Relaxed structures: Sn3GeSi6

In Sn3GeSi6, one Sn atom in 9 (site 1 of 3) was replaced by Ga or Pb. All runs used one cell of 30 atoms, in which the atoms and the lattice relaxed.

Sn3GeSi6 (Cm), relaxed in N12 (VASP):
{"group": "Cm", "cell": {"a": 13.473, "b": 4.044, "c": 9.952, "beta": 119.3}, "sites": [["Ge", "2a", 0.1059, 0.5, 0.6579], ["Si", "2a", 0.0031, 0, 0.2425], ["Si", "2a", 0.1072, 0.5, 0.8963], ["Si", "2a", 0.1951, 0, 0.3127], ["Si", "2a", 0.282, 0.5, 0.4455], ["Si", "2a", 0.2908, 0.5, 0.6841], ["Si", "2a", 0.4161, 0, 0.1125], ["Sn", "2a", 0.2092, 0, 0.062], ["Sn", "2a", 0.4011, 0, 0.8436], ["Sn", "2a", 0.4895, 0.5, 0.4929]]}

Sn3GeSi6 (Cm), relaxed in LDA (VASP):
{"group": "Cm", "cell": {"a": 13.537, "b": 4.065, "c": 9.996, "beta": 119.37}, "sites": [["Ge", "2a", 0.1052, 0.5, 0.6569], ["Si", "2a", 0.0032, 0, 0.2435], ["Si", "2a", 0.1068, 0.5, 0.8957], ["Si", "2a", 0.1956, 0, 0.3121], ["Si", "2a", 0.283, 0.5, 0.4459], ["Si", "2a", 0.2906, 0.5, 0.6848], ["Si", "2a", 0.4156, 0, 0.1121], ["Sn", "2a", 0.2089, 0, 0.0614], ["Sn", "2a", 0.4008, 0, 0.8436], ["Sn", "2a", 0.4903, 0.5, 0.494]]}

Ga substituting for Sn (site 1 of 3) in Sn3GeSi6 (Cm), 1 in 9, relaxed in r2SCAN (VASP):
30
Lattice="6.792 6.042 0.0196 -6.792 6.042 -0.0196 -4.9143 0 8.7495" pbc="T T T"
Sn -4.243 6.06 0.527
Sn 2.549 8.038 0.547
Sn 2.512 4.028 0.552
Si -1.695 2.031 1.001
Si -1.695 6.025 1.001
Si -1.715 10.07 0.974
Si -7.935 6.04 2.12
Si -1.143 8.058 2.14
Si -1.215 4.028 2.242
Si 1.092 4.028 2.743
Si -5.654 6.026 2.724
Si 1.138 8.072 2.744
Si -5.008 4.028 3.907
Si 1.656 6.043 3.921
Si -5.136 8.055 3.901
Ga -2.584 4.028 4.264
Sn 4.235 6.078 4.347
Sn -2.557 8.02 4.327
Ge -1.82 2.159 5.704
Ge -1.82 5.897 5.704
Ge -1.767 10.07 5.769
Si -6.185 4.028 5.95
Si 0.544 6.041 5.994
Si -6.248 8.057 5.975
Sn -5.5 2.016 7.397
Sn -5.5 6.04 7.397
Sn -5.483 10.07 7.384
Si -2.953 2.02 7.793
Si -2.953 6.036 7.793
Si -2.943 10.07 7.836

Ga substituting for Sn (site 1 of 3) in Sn3GeSi6 (Cm), 1 in 9, relaxed in PBEsol (GPAW):
30
Lattice="6.7864 6.0274 0.0199 -6.7864 6.0274 -0.0199 -4.91 0 8.7367" pbc="T T T"
Sn -4.24 6.044 0.535
Sn 2.512 4.018 0.555
Sn 2.547 8.019 0.555
Si -1.694 2.026 0.993
Si -1.694 6.01 0.993
Si -1.717 10.046 0.969
Si -7.934 6.026 2.116
Si -1.147 8.038 2.136
Si -1.207 4.018 2.229
Si 1.096 4.018 2.736
Si -5.654 6.012 2.72
Si 1.133 8.052 2.74
Si -5.013 4.018 3.896
Si 1.661 6.029 3.913
Si -5.126 8.035 3.893
Ga -2.586 4.018 4.251
Sn 4.231 6.065 4.339
Sn -2.556 7.999 4.319
Ge -1.816 2.154 5.695
Ge -1.816 5.882 5.695
Ge -1.771 10.046 5.76
Si -6.179 4.018 5.943
Si 0.552 6.028 5.988
Si -6.235 8.036 5.968
Sn -5.493 2.011 7.387
Sn -5.493 6.025 7.387
Sn -5.478 10.046 7.375
Si -2.952 2.013 7.79
Si -2.952 6.024 7.79
Si -2.946 10.046 7.834

Ga substituting for Sn (site 1 of 3) in Sn3GeSi6 (Cm), 1 in 9, relaxed in N12 (VASP):
30
Lattice="6.7292 5.9746 0.0229 -6.7292 5.9746 -0.0229 -4.8645 0 8.6726" pbc="T T T"
Sn -4.201 5.992 0.534
Sn 2.492 3.983 0.561
Sn 2.529 7.949 0.557
Si -1.671 2.007 0.995
Si -1.671 5.959 0.995
Si -1.692 9.958 0.972
Si -7.858 5.973 2.089
Si -1.129 7.968 2.112
Si -1.192 3.983 2.204
Si 1.076 3.983 2.728
Si -5.614 5.96 2.706
Si 1.115 7.981 2.729
Si -4.985 3.983 3.862
Si 1.631 5.976 3.882
Si -5.098 7.965 3.859
Ga -2.574 3.983 4.198
Sn 4.191 6.016 4.301
Sn -2.538 7.925 4.278
Ge -1.794 2.147 5.664
Ge -1.794 5.819 5.664
Ge -1.745 9.958 5.727
Si -6.12 3.983 5.888
Si 0.552 5.974 5.935
Si -6.177 7.967 5.912
Sn -5.442 1.994 7.331
Sn -5.442 5.973 7.331
Sn -5.425 9.958 7.32
Si -2.918 1.997 7.735
Si -2.918 5.969 7.735
Si -2.909 9.958 7.777

Ga substituting for Sn (site 1 of 3) in Sn3GeSi6 (Cm), 1 in 9, relaxed in LDA (VASP):
30
Lattice="6.7574 6.0051 0.0186 -6.7574 6.0051 -0.0186 -4.8905 0 8.7005" pbc="T T T"
Sn -4.218 6.027 0.532
Sn 2.495 4.003 0.554
Sn 2.539 7.985 0.551
Si -1.682 2.02 1.003
Si -1.682 5.987 1.003
Si -1.708 10.008 0.97
Si -7.894 6.001 2.11
Si -1.137 8.011 2.129
Si -1.214 4.003 2.241
Si 1.082 4.003 2.732
Si -5.627 5.987 2.714
Si 1.131 8.025 2.733
Si -4.971 4.003 3.882
Si 1.648 6.007 3.897
Si -5.109 8.005 3.878
Ga -2.577 4.003 4.233
Sn 4.211 6.042 4.323
Sn -2.546 7.97 4.304
Ge -1.817 2.159 5.657
Ge -1.817 5.848 5.657
Ge -1.759 10.008 5.733
Si -6.15 4.003 5.909
Si -6.22 8.008 5.937
Si 0.538 6.004 5.956
Sn -5.454 10.008 7.343
Sn -5.476 2.004 7.358
Sn -5.476 6.003 7.358
Si -2.939 2.007 7.744
Si -2.939 6 7.744
Si -2.926 10.008 7.796

Pb substituting for Sn (site 1 of 3) in Sn3GeSi6 (Cm), 1 in 9, relaxed in r2SCAN (VASP):
30
Lattice="6.8176 6.1375 0.0106 -6.8176 6.1375 -0.0106 -4.9446 0 8.7694" pbc="T T T"
Sn 2.558 4.092 0.536
Sn -4.278 6.128 0.533
Sn 2.54 8.192 0.543
Si -1.709 2.046 0.962
Si -1.709 6.137 0.962
Si -1.703 10.229 0.98
Si -1.134 4.092 2.093
Si -7.984 6.145 2.122
Si -1.167 8.176 2.132
Si 1.136 4.092 2.73
Si -5.704 6.14 2.726
Si 1.113 8.181 2.736
Si -5.218 4.092 3.906
Si 1.655 6.138 3.919
Si -5.163 8.183 3.908
Pb -2.58 4.092 4.331
Sn 4.245 6.135 4.345
Sn -2.573 8.186 4.335
Ge -1.795 2.009 5.796
Ge -1.795 6.175 5.796
Ge -1.822 10.229 5.771
Si -6.256 4.092 6.011
Si 0.586 6.14 6.016
Si -6.231 8.181 6.006
Sn -5.511 2.046 7.389
Sn -5.511 6.137 7.389
Sn -5.528 10.229 7.397
Si -2.968 2.041 7.87
Si -2.968 6.142 7.87
Si -2.984 10.229 7.855

Pb substituting for Sn (site 1 of 3) in Sn3GeSi6 (Cm), 1 in 9, relaxed in PBEsol (GPAW):
30
Lattice="6.8034 6.1265 0.0097 -6.8034 6.1265 -0.0097 -4.9354 0 8.7494" pbc="T T T"
Sn 2.553 4.084 0.54
Sn -4.27 6.117 0.537
Sn 2.534 8.178 0.547
Si -1.708 2.043 0.957
Si -1.708 6.126 0.957
Si -1.699 10.211 0.977
Si -1.136 4.084 2.089
Si -7.97 6.134 2.117
Si -1.167 8.161 2.126
Si 1.135 4.084 2.723
Si -5.691 6.129 2.721
Si 1.112 8.166 2.73
Si -5.203 4.084 3.895
Si 1.655 6.126 3.906
Si -5.148 8.169 3.896
Pb -2.577 4.084 4.318
Sn 4.233 6.123 4.33
Sn -2.57 8.172 4.32
Ge -1.796 2.006 5.776
Ge -1.796 6.163 5.776
Ge -1.82 10.211 5.753
Si -6.237 4.084 6.001
Si 0.59 6.129 6.003
Si -6.214 8.166 5.993
Sn -5.5 2.042 7.374
Sn -5.5 6.127 7.374
Sn -5.518 10.211 7.382
Si -2.983 10.211 7.843
Si -2.965 2.037 7.859
Si -2.965 6.131 7.859

Pb substituting for Sn (site 1 of 3) in Sn3GeSi6 (Cm), 1 in 9, relaxed in N12 (VASP):
30
Lattice="6.7516 6.0752 0.0131 -6.7516 6.0752 -0.0131 -4.8934 0 8.6894" pbc="T T T"
Sn 2.537 4.05 0.545
Sn -4.235 6.065 0.539
Sn 2.517 8.11 0.552
Si -1.685 2.026 0.958
Si -1.685 6.074 0.958
Si -1.677 10.125 0.977
Si -1.116 4.05 2.061
Si -7.903 6.083 2.089
Si -1.151 8.092 2.102
Si 1.116 4.05 2.714
Si -5.66 6.078 2.708
Si 1.091 8.098 2.721
Si -5.184 4.05 3.861
Si 1.627 6.076 3.876
Si -5.125 8.1 3.863
Pb -2.559 4.05 4.283
Sn 4.197 6.071 4.294
Sn -2.555 8.104 4.281
Ge -1.799 10.125 5.723
Ge -1.771 1.982 5.751
Ge -1.771 6.118 5.751
Si -6.186 4.05 5.946
Si -6.159 8.097 5.94
Si 0.592 6.078 5.953
Sn -5.452 2.025 7.321
Sn -5.452 6.075 7.321
Sn -5.469 10.125 7.329
Si -2.932 2.019 7.808
Si -2.932 6.081 7.808
Si -2.949 10.125 7.79

Pb substituting for Sn (site 1 of 3) in Sn3GeSi6 (Cm), 1 in 9, relaxed in LDA (VASP):
30
Lattice="6.7835 6.1057 0.0087 -6.7835 6.1057 -0.0087 -4.9222 0 8.7236" pbc="T T T"
Sn 2.55 4.07 0.541
Sn -4.256 6.095 0.54
Sn 2.528 8.152 0.548
Si -1.698 2.036 0.958
Si -1.698 6.105 0.958
Si -1.688 10.176 0.98
Si -1.125 4.07 2.076
Si -7.945 6.114 2.11
Si -1.161 8.132 2.119
Si 1.13 4.07 2.717
Si -5.679 6.109 2.717
Si 1.105 8.138 2.726
Si -5.202 4.07 3.882
Si 1.644 6.105 3.892
Si -5.139 8.141 3.883
Pb -2.571 4.07 4.308
Sn 4.218 6.102 4.316
Sn -2.565 8.144 4.307
Ge -1.817 10.176 5.736
Ge -1.788 1.993 5.764
Ge -1.788 6.148 5.764
Si -6.227 4.07 5.979
Si 0.584 6.109 5.979
Si -6.199 8.138 5.97
Sn -5.484 2.035 7.351
Sn -5.484 6.106 7.351
Sn -5.505 10.176 7.36
Si -2.953 2.03 7.833
Si -2.953 6.111 7.833
Si -2.973 10.176 7.814
